Relaxed structures: Nd2NiO4

Hydrostatic pressure was applied to Nd2NiO4. The atoms and the lattice relaxed at each pressure.

Nd2NiO4 (I4/mmm), spin-polarized, not the ground state, unstable to distortion according to a learned potential, relaxed in PBE:
{"group": "I4/mmm", "cell": {"a": 3.788, "c": 12.454}, "sites": [["Nd", "4e", 0, 0, 0.3619], ["Ni", "2a", 0, 0, 0], ["O", "4c", 0, 0.5, 0], ["O", "4e", 0, 0, 0.1785]]}

Nd2NiO4 (I4/mmm), at 3 GPa, spin-polarized, not the ground state, relaxed in PBE:
{"group": "I4/mmm", "cell": {"a": 3.762, "c": 12.394}, "sites": [["Nd", "4e", 0, 0, 0.3618], ["Ni", "2a", 0, 0, 0], ["O", "4c", 0, 0.5, 0], ["O", "4e", 0, 0, 0.1782]]}

Nd2NiO4 (I4/mmm), at 6 GPa, spin-polarized, not the ground state, relaxed in PBE:
{"group": "I4/mmm", "cell": {"a": 3.737, "c": 12.338}, "sites": [["Nd", "4e", 0, 0, 0.3617], ["Ni", "2a", 0, 0, 0], ["O", "4c", 0, 0.5, 0], ["O", "4e", 0, 0, 0.178]]}

Nd2NiO4 (I4/mmm), at 9 GPa, spin-polarized, not the ground state, relaxed in PBE:
{"group": "I4/mmm", "cell": {"a": 3.715, "c": 12.285}, "sites": [["Nd", "4e", 0, 0, 0.3616], ["Ni", "2a", 0, 0, 0], ["O", "4c", 0, 0.5, 0], ["O", "4e", 0, 0, 0.1778]]}
